Relaxed structures: MgTiZn

In MgTiZn, one Mg atom in 8 was replaced by Ca, Cu or In. All runs used one cell of 24 atoms, in which the atoms and the lattice relaxed.

Ca substituting for Mg in MgTiZn (P4/nmm), 1 in 8, relaxed in r2SCAN:
{"group": "I4mm", "cell": {"a": 6.431, "c": 20.969}, "sites": [["Ca", "2a", 0, 0, 0.0537], ["Mg", "2a", 0, 0, 0.5544], ["Mg", "4b", 0, 0.5, 0.0561], ["Mg", "8c", 0.2461, 0.2461, 0.4423], ["Ti", "2a", 0, 0, 0.2099], ["Ti", "2a", 0, 0, 0.7152], ["Ti", "4b", 0, 0.5, 0.2097], ["Ti", "8c", 0.2479, 0.2479, 0.2896], ["Zn", "2a", 0, 0, 0.3611], ["Zn", "2a", 0, 0, 0.8616], ["Zn", "4b", 0, 0.5, 0.3598], ["Zn", "8c", 0.2398, 0.2398, 0.6414]]}

Ca substituting for Mg in MgTiZn (P4/nmm), 1 in 8, relaxed in PBEsol:
{"group": "I4mm", "cell": {"a": 6.396, "c": 20.828}, "sites": [["Ca", "2a", 0, 0, 0.0536], ["Mg", "2a", 0, 0, 0.5546], ["Mg", "4b", 0, 0.5, 0.0563], ["Mg", "8c", 0.2466, 0.2466, 0.4422], ["Ti", "2a", 0, 0, 0.2104], ["Ti", "2a", 0, 0, 0.7158], ["Ti", "4b", 0, 0.5, 0.2103], ["Ti", "8c", 0.2478, 0.2478, 0.2891], ["Zn", "2a", 0, 0, 0.3606], ["Zn", "2a", 0, 0, 0.8608], ["Zn", "4b", 0, 0.5, 0.359], ["Zn", "8c", 0.2406, 0.2406, 0.6419]]}

Ca substituting for Mg in MgTiZn (P4/nmm), 1 in 8, relaxed in HSE06:
{"group": "I4mm", "cell": {"a": 6.442, "c": 21.119}, "sites": [["Ca", "2a", 0, 0, 0.0529], ["Mg", "2a", 0, 0, 0.5541], ["Mg", "4b", 0, 0.5, 0.0552], ["Mg", "8c", 0.2465, 0.2465, 0.443], ["Ti", "2a", 0, 0, 0.2108], ["Ti", "2a", 0, 0, 0.7152], ["Ti", "4b", 0, 0.5, 0.2104], ["Ti", "8c", 0.2478, 0.2478, 0.289], ["Zn", "2a", 0, 0, 0.3612], ["Zn", "2a", 0, 0, 0.861], ["Zn", "4b", 0, 0.5, 0.3597], ["Zn", "8c", 0.2419, 0.2419, 0.6416]]}

Cu substituting for Mg in MgTiZn (P4/nmm), 1 in 8, relaxed in r2SCAN:
{"group": "I4mm", "cell": {"a": 6.288, "c": 20.502}, "sites": [["Cu", "2a", 0, 0, 0.0526], ["Mg", "2a", 0, 0, 0.5549], ["Mg", "4b", 0, 0.5, 0.0528], ["Mg", "8c", 0.2445, 0.2445, 0.9508], ["Ti", "2a", 0, 0, 0.2109], ["Ti", "2a", 0, 0, 0.7046], ["Ti", "4b", 0, 0.5, 0.2077], ["Ti", "8c", 0.2478, 0.2478, 0.7911], ["Zn", "2a", 0, 0, 0.3663], ["Zn", "2a", 0, 0, 0.8661], ["Zn", "4b", 0, 0.5, 0.3672], ["Zn", "8c", 0.2349, 0.2349, 0.1305]]}

Cu substituting for Mg in MgTiZn (P4/nmm), 1 in 8, relaxed in PBEsol:
{"group": "I4mm", "cell": {"a": 6.254, "c": 20.395}, "sites": [["Cu", "2a", 0, 0, 0.0529], ["Mg", "2a", 0, 0, 0.5554], ["Mg", "4b", 0, 0.5, 0.053], ["Mg", "8c", 0.2452, 0.2452, 0.9506], ["Ti", "2a", 0, 0, 0.2122], ["Ti", "2a", 0, 0, 0.7043], ["Ti", "4b", 0, 0.5, 0.2081], ["Ti", "8c", 0.2463, 0.2463, 0.7905], ["Zn", "2a", 0, 0, 0.3645], ["Zn", "2a", 0, 0, 0.8662], ["Zn", "4b", 0, 0.5, 0.3663], ["Zn", "8c", 0.2341, 0.2341, 0.1313]]}

Cu substituting for Mg in MgTiZn (P4/nmm), 1 in 8, relaxed in HSE06:
{"group": "I4mm", "cell": {"a": 6.306, "c": 20.68}, "sites": [["Cu", "2a", 0, 0, 0.0515], ["Mg", "2a", 0, 0, 0.5551], ["Mg", "4b", 0, 0.5, 0.0528], ["Mg", "8c", 0.2459, 0.2459, 0.9507], ["Ti", "2a", 0, 0, 0.2122], ["Ti", "2a", 0, 0, 0.7053], ["Ti", "4b", 0, 0.5, 0.2086], ["Ti", "8c", 0.2461, 0.2461, 0.7902], ["Zn", "2a", 0, 0, 0.3642], ["Zn", "2a", 0, 0, 0.8666], ["Zn", "4b", 0, 0.5, 0.3661], ["Zn", "8c", 0.2357, 0.2357, 0.1316]]}

In substituting for Mg in MgTiZn (P4/nmm), 1 in 8, relaxed in r2SCAN:
{"group": "I4mm", "cell": {"a": 6.395, "c": 20.582}, "sites": [["In", "2a", 0, 0, 0.0517], ["Mg", "2a", 0, 0, 0.5524], ["Mg", "4b", 0, 0.5, 0.0541], ["Mg", "8c", 0.2493, 0.2493, 0.4454], ["Ti", "2a", 0, 0, 0.2083], ["Ti", "2a", 0, 0, 0.7116], ["Ti", "4b", 0, 0.5, 0.2107], ["Ti", "8c", 0.2486, 0.2486, 0.2906], ["Zn", "2a", 0, 0, 0.363], ["Zn", "2a", 0, 0, 0.8608], ["Zn", "4b", 0, 0.5, 0.3635], ["Zn", "8c", 0.2445, 0.2445, 0.6379]]}

In substituting for Mg in MgTiZn (P4/nmm), 1 in 8, relaxed in PBEsol:
{"group": "I4mm", "cell": {"a": 6.369, "c": 20.443}, "sites": [["In", "2a", 0, 0, 0.0526], ["Mg", "2a", 0, 0, 0.5526], ["Mg", "4b", 0, 0.5, 0.0545], ["Mg", "8c", 0.2498, 0.2498, 0.4452], ["Ti", "2a", 0, 0, 0.2086], ["Ti", "2a", 0, 0, 0.7124], ["Ti", "4b", 0, 0.5, 0.2114], ["Ti", "8c", 0.2482, 0.2482, 0.2898], ["Zn", "2a", 0, 0, 0.3621], ["Zn", "2a", 0, 0, 0.8597], ["Zn", "4b", 0, 0.5, 0.3623], ["Zn", "8c", 0.244, 0.244, 0.6389]]}

In substituting for Mg in MgTiZn (P4/nmm), 1 in 8, relaxed in HSE06:
{"group": "I4mm", "cell": {"a": 6.408, "c": 20.727}, "sites": [["In", "2a", 0, 0, 0.052], ["Mg", "2a", 0, 0, 0.5517], ["Mg", "4b", 0, 0.5, 0.0534], ["Mg", "8c", 0.2485, 0.2485, 0.4458], ["Ti", "2a", 0, 0, 0.2097], ["Ti", "2a", 0, 0, 0.712], ["Ti", "4b", 0, 0.5, 0.2114], ["Ti", "8c", 0.2492, 0.2492, 0.29], ["Zn", "2a", 0, 0, 0.362], ["Zn", "2a", 0, 0, 0.8611], ["Zn", "4b", 0, 0.5, 0.3633], ["Zn", "8c", 0.2444, 0.2444, 0.638]]}
